Relaxed structures: Pd4Au3Sn2

Films of Pd4Au3Sn2 with (010) faces were cut to different thicknesses. Each has the bulk's composition, and bare surfaces. Indices refer to the conventional cell of the ordered crystal (C2/m). The in-plane lattice was held at the bulk's, and all atoms relaxed.

The (010) surface of Pd4Au3Sn2 (C2/m), 4.1 Å film, relaxed in r2SCAN:
18
Lattice="8.6655 0.0064 0 -1.9234 8.4431 0 0 0 15.0727" pbc="T T F"
Au -0.962 4.222 6.447
Au 4.516 1.39 6.481
Pd 7.39 1.425 6.539
Sn 1.523 1.513 6.482
Sn 5.219 6.936 6.482
Pd -0.648 7.025 6.539
Au 2.226 7.06 6.481
Pd 4.932 4.13 6.69
Pd 1.811 4.32 6.69
Pd 2.772 0.098 8.383
Pd 3.97 8.351 8.383
Pd 0.314 2.803 8.533
Pd 6.428 5.646 8.533
Au 0 0 8.626
Sn 6.181 2.715 8.591
Au 3.187 2.838 8.591
Au 3.555 5.611 8.591
Sn 0.561 5.735 8.591

The (010) surface of Pd4Au3Sn2 (C2/m), 4.1 Å film, relaxed in PBEsol:
18
Lattice="8.5829 -0.0001 0 -1.9113 8.3777 0 0 0 15.0727" pbc="T T F"
Au 4.465 1.376 6.488
Sn 1.515 1.487 6.468
Au -0.956 4.189 6.465
Sn 5.157 6.89 6.468
Au 2.207 7.001 6.488
Pd 7.313 1.406 6.554
Pd -0.642 6.971 6.554
Pd 4.858 4.1 6.688
Pd 1.813 4.278 6.688
Pd 2.769 0.089 8.385
Pd 3.903 8.289 8.385
Pd 0.314 2.783 8.519
Pd 6.358 5.595 8.519
Au 0 0 8.608
Sn 6.112 2.701 8.604
Au 3.162 2.812 8.585
Au 3.509 5.565 8.585
Sn 0.559 5.676 8.604

The (010) surface of Pd4Au3Sn2 (C2/m), 6.2 Å film, relaxed in r2SCAN:
27
Lattice="8.6655 0.0064 0 -1.9234 8.4431 0 0 0 17.1454" pbc="T T F"
Au -0.962 4.222 6.433
Au 4.462 1.372 6.519
Sn 1.578 1.495 6.478
Sn 5.164 6.954 6.478
Au 2.28 7.078 6.519
Pd 7.391 1.382 6.56
Pd -0.649 7.067 6.56
Pd 4.947 4.142 6.682
Pd 1.796 4.307 6.682
Au 0 0 8.573
Pd 2.798 0.042 8.573
Sn 6.188 2.713 8.573
Pd 0.278 2.799 8.573
Au 3.171 2.848 8.573
Au 3.571 5.602 8.573
Sn 0.554 5.736 8.573
Pd 6.465 5.651 8.573
Pd 3.944 8.407 8.573
Pd 4.947 4.142 10.463
Pd 1.796 4.307 10.463
Au 4.462 1.372 10.626
Pd 7.391 1.382 10.586
Pd -0.649 7.067 10.586
Au 2.28 7.078 10.626
Sn 1.578 1.495 10.667
Au -0.962 4.222 10.713
Sn 5.164 6.954 10.667

The (010) surface of Pd4Au3Sn2 (C2/m), 6.2 Å film, relaxed in PBEsol:
27
Lattice="8.5829 -0.0001 0 -1.9113 8.3777 0 0 0 17.1454" pbc="T T F"
Au 4.424 1.36 6.532
Sn 1.562 1.474 6.479
Au -0.956 4.189 6.451
Sn 5.11 6.904 6.479
Au 2.247 7.018 6.532
Pd 7.319 1.367 6.576
Pd -0.647 7.01 6.576
Pd 4.872 4.123 6.677
Pd 1.799 4.254 6.677
Au 0 0 8.573
Pd 2.786 0.034 8.573
Sn 6.12 2.715 8.573
Pd 0.28 2.776 8.573
Au 3.15 2.821 8.573
Au 3.522 5.556 8.573
Pd 6.392 5.602 8.573
Sn 0.552 5.663 8.573
Pd 3.885 8.343 8.573
Pd 4.872 4.123 10.469
Pd 1.799 4.254 10.469
Au 4.424 1.36 10.613
Pd 7.319 1.367 10.569
Pd -0.647 7.01 10.569
Au 2.247 7.018 10.613
Sn 1.562 1.474 10.666
Au -0.956 4.189 10.694
Sn 5.11 6.904 10.666

The (010) surface of Pd4Au3Sn2 (C2/m), 8.3 Å film, relaxed in r2SCAN:
36
Lattice="8.6655 0.0064 0 -1.9234 8.4431 0 0 0 19.2181" pbc="T T F"
Sn 1.598 1.464 6.447
Au -0.962 4.222 6.439
Sn 5.144 6.985 6.447
Pd 7.442 1.33 6.548
Au 4.493 1.371 6.542
Pd -0.7 7.12 6.548
Au 2.249 7.078 6.542
Pd 1.836 4.226 6.644
Pd 4.907 4.223 6.644
Sn 6.189 2.756 8.481
Sn 0.553 5.693 8.481
Au 0 0 8.625
Pd 2.769 0.067 8.615
Pd 0.351 2.755 8.59
Au 3.232 2.859 8.604
Au 3.51 5.591 8.604
Pd 6.391 5.694 8.59
Pd 3.973 8.382 8.615
Au 4.472 1.369 10.614
Pd 7.353 1.473 10.628
Au -0.962 4.222 10.593
Pd 4.935 4.161 10.603
Pd 1.807 4.289 10.603
Pd -0.611 6.977 10.628
Au 2.27 7.08 10.614
Sn 1.515 1.471 10.737
Sn 5.227 6.978 10.737
Pd 2.797 0.005 12.574
Pd 3.945 8.445 12.574
Pd 0.261 2.898 12.67
Au 3.211 2.857 12.676
Au 3.531 5.593 12.676
Pd 6.481 5.551 12.67
Au 0 0 12.779
Sn 6.105 2.764 12.771
Sn 0.637 5.686 12.771

The (010) surface of Pd4Au3Sn2 (C2/m), 8.3 Å film, relaxed in PBEsol:
36
Lattice="8.5829 -0.0001 0 -1.9113 8.3777 0 0 0 19.2181" pbc="T T F"
Sn 1.573 1.45 6.462
Au -0.956 4.189 6.46
Sn 5.099 6.928 6.462
Pd 7.35 1.337 6.567
Au 4.445 1.36 6.558
Pd -0.679 7.04 6.567
Au 2.226 7.018 6.558
Pd 1.833 4.194 6.655
Pd 4.838 4.184 6.655
Sn 6.118 2.748 8.508
Sn 0.553 5.629 8.508
Au 0 0 8.606
Pd 2.764 0.051 8.609
Pd 0.334 2.747 8.6
Au 3.196 2.831 8.61
Au 3.475 5.547 8.61
Pd 6.337 5.63 8.6
Pd 3.907 8.326 8.609
Au 4.431 1.358 10.608
Pd 7.293 1.441 10.618
Pd 4.863 4.138 10.609
Au -0.956 4.189 10.612
Pd 1.808 4.24 10.609
Pd -0.621 6.936 10.618
Au 2.241 7.019 10.608
Sn 1.509 1.441 10.71
Sn 5.163 6.937 10.71
Pd 2.789 0.005 12.563
Pd 3.883 8.372 12.563
Au 3.182 2.829 12.66
Pd 0.277 2.851 12.651
Au 3.489 5.549 12.66
Pd 6.394 5.526 12.651
Au 0 0 12.758
Sn 6.055 2.739 12.756
Sn 0.617 5.639 12.756
